Relaxed structures: InGa3Al2As6

In InGa3Al2As6, one Ga atom in 12 (site 1 of 3) was replaced by Ge, Cd or Pb. All runs used one cell of 48 atoms, in which the atoms and the lattice relaxed.

Ge substituting for Ga (site 1 of 3) in InGa3Al2As6 (P3m1), 1 in 12, spin-polarized, relaxed in PBE (GPAW):
{"group": "P3m1", "cell": {"a": 8.271, "c": 20.163}, "sites": [["Al", "1b", "1/3", "2/3", 0.8387], ["Al", "1c", "2/3", "1/3", 0.1673], ["Al", "3d", 0.1675, 0.3351, 0.1667], ["Al", "3d", 0.3327, 0.1663, 0.8384], ["As", "1a", 0, 0, 0.1274], ["As", "1a", 0, 0, 0.6169], ["As", "1b", "1/3", "2/3", 0.4534], ["As", "1b", "1/3", "2/3", 0.9622], ["As", "1c", "2/3", "1/3", 0.2901], ["As", "1c", "2/3", "1/3", 0.8006], ["As", "3d", 0.1662, 0.3324, 0.2895], ["As", "3d", 0.1667, 0.3335, 0.8001], ["As", "3d", 0.3332, 0.1666, 0.4539], ["As", "3d", 0.3386, 0.1693, 0.9624], ["As", "3d", 0.5, 0.0001, 0.6167], ["As", "3d", 0.5002, 0.0005, 0.128], ["Ga", "1a", 0, 0, 0.4932], ["Ga", "1b", "1/3", "2/3", 0.3294], ["Ga", "3d", 0.0001, 0.5001, 0.4929], ["Ga", "3d", 0.0032, 0.5016, 0.0044], ["Ga", "3d", 0.3335, 0.1667, 0.3302], ["Ge", "1a", 0, 0, 0.002], ["In", "1c", "2/3", "1/3", 0.6673], ["In", "3d", 0.1667, 0.3334, 0.6672]]}

Cd substituting for Ga (site 1 of 3) in InGa3Al2As6 (P3m1), 1 in 12, relaxed in PBE (GPAW):
{"group": "P3m1", "cell": {"a": 8.24, "c": 20.289}, "sites": [["Al", "1b", "1/3", "2/3", 0.8401], ["Al", "1c", "2/3", "1/3", 0.1652], ["Al", "3d", 0.1667, 0.3334, 0.1672], ["Al", "3d", 0.3374, 0.1687, 0.839], ["As", "1a", 0, 0, 0.1347], ["As", "1a", 0, 0, 0.6166], ["As", "1b", "1/3", "2/3", 0.4543], ["As", "1b", "1/3", "2/3", 0.9627], ["As", "1c", "2/3", "1/3", 0.2886], ["As", "1c", "2/3", "1/3", 0.7966], ["As", "3d", 0.0005, 0.5002, 0.1266], ["As", "3d", 0.0014, 0.5007, 0.6161], ["As", "3d", 0.1665, 0.3331, 0.8007], ["As", "3d", 0.1681, 0.3361, 0.2901], ["As", "3d", 0.3335, 0.1668, 0.453], ["As", "3d", 0.3425, 0.1712, 0.9601], ["Cd", "1a", 0, 0, 0.006], ["Ga", "1a", 0, 0, 0.4934], ["Ga", "1b", "1/3", "2/3", 0.3316], ["Ga", "3d", 0, 0.5, 0.4934], ["Ga", "3d", 0.3331, 0.1666, 0.3292], ["Ga", "3d", 0.5016, 0.0032, 0.0024], ["In", "1c", "2/3", "1/3", 0.6669], ["In", "3d", 0.1666, 0.3333, 0.6698]]}

Pb substituting for Ga (site 1 of 3) in InGa3Al2As6 (P3m1), 1 in 12, spin-polarized, relaxed in PBE (GPAW):
{"group": "P3m1", "cell": {"a": 8.302, "c": 20.26}, "sites": [["Al", "1b", "1/3", "2/3", 0.8382], ["Al", "1c", "2/3", "1/3", 0.1677], ["Al", "3d", 0.169, 0.3381, 0.1698], ["Al", "3d", 0.3373, 0.1686, 0.8354], ["As", "1a", 0, 0, 0.1394], ["As", "1a", 0, 0, 0.6167], ["As", "1b", "1/3", "2/3", 0.4551], ["As", "1b", "1/3", "2/3", 0.9618], ["As", "1c", "2/3", "1/3", 0.2904], ["As", "1c", "2/3", "1/3", 0.7946], ["As", "3d", 0.002, 0.501, 0.6161], ["As", "3d", 0.1668, 0.3336, 0.7996], ["As", "3d", 0.1676, 0.3352, 0.2919], ["As", "3d", 0.3335, 0.1667, 0.4543], ["As", "3d", 0.3609, 0.1804, 0.9579], ["As", "3d", 0.5001, 0.0001, 0.1282], ["Ga", "1a", 0, 0, 0.493], ["Ga", "1b", "1/3", "2/3", 0.3325], ["Ga", "3d", 0.0002, 0.5001, 0.493], ["Ga", "3d", 0.0032, 0.5016, 0.0045], ["Ga", "3d", 0.3337, 0.1669, 0.3307], ["In", "1c", "2/3", "1/3", 0.6632], ["In", "3d", 0.1666, 0.3331, 0.6668], ["Pb", "1a", 0, 0, 0.0026]]}
